Relaxed structures: V2GaO4

Biaxial strain was applied to V2GaO4 in the (110) plane. Positive strain is tensile. Indices refer to the conventional cell of the ordered crystal (Fd-3m). The atoms and the rest of the lattice relaxed, so that the only stress is the imposed one.

V2GaO4 (Fd-3m), -2% biaxial strain in the (110) plane, relaxed in LDA (VASP):
{"group": "Imma", "cell": {"a": 5.649, "b": 5.912, "c": 7.989}, "sites": [["Ga", "4e", 0, 0.25, 0.6305], ["O", "8h", 0, 0.0092, 0.2496], ["O", "8i", 0.2394, 0.25, 0.9997], ["V", "4a", 0, 0, 0], ["V", "4c", 0.25, 0.25, 0.25]]}

V2GaO4 (Fd-3m), -1% biaxial strain in the (110) plane, relaxed in LDA (VASP):
{"group": "Imma", "cell": {"a": 5.707, "b": 5.838, "c": 8.071}, "sites": [["Ga", "4e", 0, 0.25, 0.3724], ["O", "8h", 0, 0.0079, 0.752], ["O", "8i", 0.2414, 0.25, 0.9984], ["V", "4a", 0, 0, 0], ["V", "4d", 0.25, 0.25, 0.75]]}

V2GaO4 (Fd-3m), +1% biaxial strain in the (110) plane, relaxed in LDA (VASP):
{"group": "Imma", "cell": {"a": 5.693, "b": 5.822, "c": 8.234}, "sites": [["Ga", "4e", 0, 0.25, 0.3726], ["O", "8h", 0, 0.005, 0.7551], ["O", "8i", 0.2442, 0.25, 0.9953], ["V", "4a", 0, 0, 0], ["V", "4d", 0.25, 0.25, 0.75]]}

V2GaO4 (Fd-3m), +2% biaxial strain in the (110) plane, relaxed in LDA (VASP):
{"group": "Imma", "cell": {"a": 5.624, "b": 5.88, "c": 8.315}, "sites": [["Ga", "4e", 0, 0.25, 0.3705], ["O", "8h", 0, 0.0034, 0.7566], ["O", "8i", 0.245, 0.25, 0.9942], ["V", "4a", 0, 0, 0], ["V", "4d", 0.25, 0.25, 0.75]]}

V2GaO4 (Fd-3m), +2% biaxial strain in the (110) plane, other dimensions held, relaxed in LDA (VASP):
{"group": "Imma", "cell": {"a": 5.765, "b": 5.88, "c": 8.315}, "sites": [["Ga", "4e", 0, 0.25, 0.373], ["O", "8h", 0, 0.0057, 0.755], ["O", "8i", 0.2435, 0.25, 0.9954], ["V", "4a", 0, 0, 0], ["V", "4d", 0.25, 0.25, 0.75]]}
